Sc4Se3Te3 (R-3m)

This crystal was derived from Sb4Se3Te3 (R-3m; itself made from Sb2Te3 by substitution) by replacing Sb by Sc.

How was it computed?
r2SCAN+D3(BJ): meta-GGA DFT (VASP), gave the structure
HSE06+D3(BJ): hybrid DFT (VASP), at the r2SCAN+D3(BJ) geometry
rev-vdW-DF2: plane-wave DFT (VASP), relaxed for itself

Computing times, on virtual CPUs of a shared Intel Xeon server
Method | k-points | One run
r2SCAN+D3(BJ) (VASP) | 7×7×7 | 4.6 min on 4 CPUs
rev-vdW-DF2 (VASP) | 7×7×7 | 4.3 min on 4 CPUs
r2SCAN+rVV10 (VASP) | 7×7×7 | 47 min on 2 CPUs
mTASK (VASP) | 7×7×7 | 35 min on 2 CPUs
r2SCANh (VASP) | 4×4×4 | 16 min on 16 CPUs
HSE06+D3(BJ) (VASP) | 4×4×4 | 29 min on 16 CPUs
One run is the wall time to compute the 10-atom cell from scratch, at fixed geometry with those k-points, plus any analysis of its bands, orbitals and charges, which differs between methods. Semilocal runs correct the energies, forces and stresses of HSE06+D3(BJ) (VASP) for a coarse k-mesh, and a single run's time leaves them out.

Spin-orbit coupling is left out of the properties listed below, though the crystal holds Te. The HSE06+D3(BJ) k-mesh is coarse, which can put its gap about 0.1 eV off.

Where are the atoms?
The crystal is trigonal (R-3m). Its primitive cell in POSCAR format:
Sc4Se3Te3
1.0
3.9835 0 0
-1.9918 -3.4499 0
0 2.2999 -19.5357
Se Sc Te
3 4 3
Direct
0.6117 0.2234 0.8351
0.3883 0.7766 0.1649
0.5 0 0.5
0.7003 0.4007 0.101
0.8043 0.6086 0.4129
0.1957 0.3914 0.5871
0.2997 0.5993 0.899
0.89 0.7801 0.6701
0 0 0
0.11 0.2199 0.3299

Sc has 3 Se at 2.62 to 2.86 and 3 Te at 2.81 to 3.03 Å.

What does the calculation predict?
Property | r2SCAN+D3(BJ) | HSE06+D3(BJ) | rev-vdW-DF2
Band gap (eV) | 0.59 | 0.97 | 0.19
Formation energy (eV/atom) | −1.647 | n/a | −1.434
Volume per atom (Å³) | 26.85 | n/a | 26.63
Harmonic-mean electron mass (m_e) | 0.595 | n/a | n/a
Harmonic-mean hole mass (m_e) | 0.33 | n/a | n/a

In r2SCAN+D3(BJ) the gap is indirect; the valence edge is mainly Te p; the conduction edge is mainly Sc d.